Relaxed structures: HfZrTi2S8

In HfZrTi2S8, every Ti atom was replaced by Si, Ge or Ta. Each began in the structure of HfZrTi2S8, and the atoms and the lattice relaxed within its symmetry.

HfZrTa2S8 (P422), held on the lattice of HfZrTi2S8, relaxed in PBEsol (VASP):
{"group": "P422", "cell": {"a": 6.186, "c": 5.938}, "sites": [["Hf", "1c", 0.5, 0.5, 0], ["S", "8p", 0.2076, 0.2954, 0.2408], ["Ta", "2f", 0, 0.5, 0.5], ["Zr", "1a", 0, 0, 0]]}
